Relaxed structures: Au4PbGeP4

In Au4PbGeP4, every Ge atom was replaced by Si or Sn. Each began in the structure of Au4PbGeP4, and the atoms and the lattice relaxed within its symmetry.

Au4PbGeP4 (Amm2), unstable to distortion according to a learned potential, relaxed in PBE (GPAW):
{"group": "Amm2", "cell": {"a": 11.278, "b": 3.253, "c": 11.52}, "sites": [["Au", "2a", 0, 0, 0.7788], ["Au", "2b", 0.5, 0, 0.2329], ["Au", "4c", 0.2669, 0, 0.998], ["Ge", "2b", 0.5, 0, 0.4643], ["P", "4c", 0.2083, 0, 0.7995], ["P", "4c", 0.2948, 0, 0.202], ["Pb", "2a", 0, 0, 0.525]]}

Au4PbSiP4 (Amm2), unstable to distortion according to a learned potential, relaxed in PBE (GPAW):
{"group": "Amm2", "cell": {"a": 10.987, "b": 3.268, "c": 11.701}, "sites": [["Au", "2a", 0, 0, 0.7934], ["Au", "2b", 0.5, 0, 0.228], ["Au", "4c", 0.3188, 0, 0.9934], ["P", "4c", 0.2155, 0, 0.8059], ["P", "4c", 0.2868, 0, 0.1987], ["Pb", "2a", 0, 0, 0.5423], ["Si", "2b", 0.5, 0, 0.4403]]}

Au4PbSnP4 (Amm2), relaxed in PBE (GPAW):
{"group": "Amm2", "cell": {"a": 11.369, "b": 3.277, "c": 11.553}, "sites": [["Au", "2a", 0, 0, 0.7761], ["Au", "2b", 0.5, 0, 0.2272], ["Au", "4c", 0.2576, 0, 0.9988], ["P", "4c", 0.2068, 0, 0.7987], ["P", "4c", 0.2939, 0, 0.2019], ["Pb", "2a", 0, 0, 0.5227], ["Sn", "2b", 0.5, 0, 0.4752]]}
